Computed properties of W2PN3 (Cm)

W2PN3 was derived from WN2 (P-6m2) by replacing 25% of the N by P in an ordered pattern.

The DFT code relaxed the cell in PBEsol, with the DFT code's soft PAW datasets, plane waves to 420 eV, Gaussian smearing of 0.02 eV. A copy was also relaxed with the machine-learned potential PET-OMat-S and r2SCAN.

Computing times, on virtual CPUs of a shared Intel Xeon (Granite Rapids) server
Method | k-points | One run
PBEsol | 8×8×8 | 54 s on 1 CPU
r2SCAN | 8×8×8 | 3 min on 1 CPU
PET-OMat-S | n/a | under 1 s on 1 CPU
One run is the wall time to compute the 6-atom cell from scratch, at fixed geometry with those k-points, plus any analysis of its bands, orbitals and charges, which differs between methods.

Spin-orbit coupling is left out of the properties listed below, though the crystal holds W. The formation energy's elemental references include orthorhombic P. In PBEsol, the conduction edge lies off the points of symmetry and was only roughly located, which at times puts the electron mass 10% or more off. In PBEsol, the valence edge lies off the points of symmetry and was only roughly located, which at times puts the hole mass 10% or more off.

The crystal is monoclinic (Cm). Its primitive cell in extended XYZ format, in Å:
6
Lattice="2.5975 0 -1.4997 -2.623 4.1793 -1.5438 -0.006 4.1385 2.9889" pbc="T T T"
P -0.02 3.462 -0.035
N -0.017 7.519 -0.029
N 0.024 0.692 0.042
N -0.063 5.089 -0.109
W 0.845 1.947 -1.536
W -1.736 6.257 -0.008

Band gap (eV): PBEsol gives 0.62, r2SCAN gives 0.72
Formation energy (eV/atom): PBEsol gives −0.333, PET-OMat-S gives −0.192
Volume per atom (Å³): PBEsol gives 10.88, PET-OMat-S gives 11.21, r2SCAN gives 11.01
Bulk modulus (GPa): PBEsol gives 299, PET-OMat-S gives 283, r2SCAN gives 298
Harmonic-mean electron mass (m_e): PBEsol gives 0.595
Harmonic-mean hole mass (m_e): PBEsol gives 0.49
Shear modulus (GPa): PBEsol gives 163, PET-OMat-S gives 152, r2SCAN gives 168

In PBEsol the gap is indirect; the valence edge is mainly W d and N p; the conduction edge is mainly W d and N p.

At 0 K, PBEsol finds no imaginary vibration at the zone centre. Its PBEsol energy of mixing from WN2 and WP2 in the P-6m2 structure is +134 meV/atom.